Relaxed structures: K2PdHg2Cl8

In K2PdHg2Cl8, a fraction x of the Hg atoms was replaced by Cd. Every composition used one cell of 13 atoms with 2 of these sites, and the atoms and the lattice relaxed.

K2PdHg2Cl8 (C2/m), relaxed in PBEsol (GPAW) (doubtful: two programs disagree under PBEsol):
{"group": "C2/m", "cell": {"a": 11.167, "b": 6.637, "c": 9.564, "beta": 107.36}, "sites": [["Cl", "4i", 0.0874, 0, 0.6914], ["Cl", "4i", 0.1474, 0.5, 0.5029], ["Cl", "8j", 0.133, 0.2419, 0.1328], ["Hg", "4i", 0.1333, 0, 0.4007], ["K", "4i", 0.1058, 0.5, 0.8341], ["Pd", "2a", 0, 0, 0]]}

K2PdCdHgCl8 (Cm), unstable to distortion according to a learned potential, relaxed in PBEsol (GPAW):
{"group": "Cm", "cell": {"a": 11.299, "b": 6.572, "c": 9.252, "beta": 106.84}, "sites": [["Cd", "2a", 0.1315, 0, 0.3963], ["Cl", "2a", 0.0895, 0, 0.6758], ["Cl", "2a", 0.1485, 0.5, 0.5027], ["Cl", "2a", 0.3522, 0, 0.5033], ["Cl", "2a", 0.407, 0.5, 0.3006], ["Cl", "4b", 0.1306, 0.2414, 0.1477], ["Cl", "4b", 0.3716, 0.2575, 0.8661], ["Hg", "2a", 0.3678, 0.5, 0.5843], ["K", "2a", 0.1064, 0.5, 0.8284], ["K", "2a", 0.3924, 0, 0.1756], ["Pd", "2a", 0.0003, 0, 0.0054]]}

K2PdCdHgCl8 (Cm), unstable to distortion according to a learned potential, relaxed in r2SCAN (VASP):
{"group": "Cm", "cell": {"a": 11.403, "b": 6.66, "c": 9.359, "beta": 107.04}, "sites": [["Cd", "2a", 0.1322, 0, 0.393], ["Cl", "2a", 0.0878, 0, 0.6756], ["Cl", "2a", 0.1512, 0.5, 0.5029], ["Cl", "2a", 0.3526, 0, 0.5045], ["Cl", "2a", 0.4079, 0.5, 0.2994], ["Cl", "4b", 0.1316, 0.2405, 0.1453], ["Cl", "4b", 0.3695, 0.2582, 0.8696], ["Hg", "2a", 0.3684, 0.5, 0.5851], ["K", "2a", 0.1041, 0.5, 0.8289], ["K", "2a", 0.3939, 0, 0.1756], ["Pd", "2a", 0.4997, 0.5, 0.0052]]}

K2PdCd2Cl8 (C2/m), unstable to distortion according to a learned potential, relaxed in HSE06 (VASP) (doubtful: two programs disagree under PBEsol):
{"group": "C2/m", "cell": {"a": 11.713, "b": 6.746, "c": 9.207, "beta": 106.19}, "sites": [["Cd", "4i", 0.1288, 0, 0.4065], ["Cl", "4i", 0.0927, 0, 0.6811], ["Cl", "4i", 0.1551, 0.5, 0.5036], ["Cl", "8j", 0.1212, 0.2361, 0.146], ["K", "4i", 0.1082, 0.5, 0.8222], ["Pd", "2a", 0, 0, 0]]}

K2PdCd2Cl8 (C2/m), unstable to distortion according to a learned potential, relaxed in PBEsol (GPAW) (doubtful: two programs disagree under PBEsol):
{"group": "C2/m", "cell": {"a": 11.476, "b": 6.502, "c": 9.014, "beta": 106.42}, "sites": [["Cd", "4i", 0.1305, 0, 0.4089], ["Cl", "4i", 0.0944, 0, 0.6852], ["Cl", "4i", 0.1495, 0.5, 0.4977], ["Cl", "8j", 0.1255, 0.2418, 0.1485], ["K", "4i", 0.1083, 0.5, 0.8216], ["Pd", "2a", 0, 0, 0]]}

K2PdCd2Cl8 (C2/m), unstable to distortion according to a learned potential, relaxed in r2SCAN (VASP) (doubtful: two programs disagree under PBEsol):
{"group": "C2/m", "cell": {"a": 11.615, "b": 6.575, "c": 9.065, "beta": 106.33}, "sites": [["Cd", "4i", 0.1306, 0, 0.4078], ["Cl", "4i", 0.0939, 0, 0.6855], ["Cl", "4i", 0.1501, 0.5, 0.4977], ["Cl", "8j", 0.1265, 0.241, 0.1458], ["K", "4i", 0.107, 0.5, 0.8224], ["Pd", "2a", 0, 0, 0]]}
